Relaxed structures: GaTa4Se8

One point defect at a time was put into GaTa4Se8: Ga-on-Se antisite (3-fold site); Se vacancy (4-fold site). The perfect cell has 26 atoms. Its lattice was held, and the atoms relaxed.

GaTa4Se8 (F-43m), relaxed in r2SCAN (VASP):
{"group": "F-43m", "cell": {"a": 10.447}, "sites": [["Ga", "4b", 0, 0, 0.5], ["Se", "16e", 0.1348, 0.1348, 0.6348], ["Se", "16e", 0.1352, 0.1352, 0.1352], ["Ta", "16e", 0.102, 0.102, 0.898]]}

A neutral Ga-on-Se antisite (3-fold site) in GaTa4Se8 (F-43m), 26-atom cell, relaxed in r2SCAN (VASP):
26
Lattice="0 -5.2235 -5.2235 0 -5.2235 5.2235 -10.4471 0 0" pbc="T T T"
Ga -5.161 -5.221 -5.221
Ta -9.297 -4.153 -4.153
Se -9.093 -6.615 -3.823
Se -3.822 -6.612 -3.774
Se -6.585 -3.814 -3.814
Se -1.274 -3.799 -3.799
Ga -1.791 -1.755 -1.755
Se -9.093 -9.046 -1.391
Se -3.822 -8.998 -1.388
Se -1.394 -6.649 -1.426
Se -9.028 -3.793 -1.413
Se -3.686 -3.671 -1.387
Se -6.585 -6.501 -1.278
Se -6.684 -1.34 -1.34
Ta -6.169 -3.997 -1.107
Ta -9.613 -1.105 -1.105
Ta -4.071 -6.153 -0.93
Ga -10.422 -5.264 -0.041
Ta -1.161 -1.105 0.91
Ta -4.163 -4.179 1.044
Ta -6.169 -6.33 1.227
Se -9.028 -6.636 1.43
Se -6.676 -3.859 1.365
Se -1.401 -3.843 1.381
Se -3.686 -6.611 1.552
Ta -1.161 -4.313 4.119

A neutral Se vacancy (4-fold site) in GaTa4Se8 (F-43m), 26-atom cell, relaxed in r2SCAN (VASP):
25
Lattice="0 -5.2235 -5.2235 0 -5.2235 5.2235 -10.4471 0 0" pbc="T T T"
Ta -9.221 -4.092 -4.092
Se -3.82 -6.566 -3.854
Se -9.031 -6.565 -3.759
Se -1.301 -3.799 -3.799
Se -6.567 -3.749 -3.749
Se -6.655 -6.728 -1.504
Se -1.395 -6.633 -1.409
Se -1.491 -1.424 -1.424
Se -3.82 -9.078 -1.343
Se -9.031 -8.983 -1.342
Se -3.773 -3.856 -1.32
Se -8.973 -3.736 -1.348
Ta -4.191 -6.371 -1.147
Ta -6.259 -4.296 -1.033
Ta -9.503 -1 -1
Ga -5.645 -0.363 -0.363
Ga -10.415 -5.219 0.004
Ta -6.259 -6.256 0.928
Ta -1.079 -1.082 1.041
Ta -4.147 -4.04 1.184
Se -3.773 -6.543 1.368
Se -6.624 -3.789 1.435
Se -1.367 -3.8 1.424
Se -8.973 -6.572 1.488
Ta -1.079 -4.182 4.142

A neutral Se vacancy (4-fold site) in GaTa4Se8 (F-43m), 26-atom cell, relaxed in PBEsol (VASP):
25
Lattice="0 -5.1708 -5.1708 0 -5.1708 5.1708 -10.3415 0 0" pbc="T T T"
Ta -9.157 -4.064 -4.064
Se -3.783 -6.5 -3.814
Se -8.917 -6.536 -3.716
Se -6.504 -3.712 -3.712
Se -1.323 -3.742 -3.742
Se -6.603 -6.65 -1.479
Se -8.917 -8.887 -1.365
Se -1.398 -6.574 -1.403
Se -8.87 -3.694 -1.358
Se -1.451 -1.42 -1.42
Se -3.783 -8.985 -1.33
Se -3.722 -3.788 -1.334
Ta -4.135 -6.297 -1.126
Ta -6.205 -4.212 -1.03
Ta -9.35 -1.012 -1.012
Ga -5.615 -0.384 -0.384
Ga -10.31 -5.157 0.014
Ta -6.205 -6.201 0.958
Ta -1.066 -1.065 1.05
Ta -4.104 -4.007 1.164
Se -3.722 -6.505 1.383
Se -6.579 -3.732 1.439
Se -1.379 -3.748 1.423
Se -8.87 -6.529 1.476
Ta -1.066 -4.121 4.106
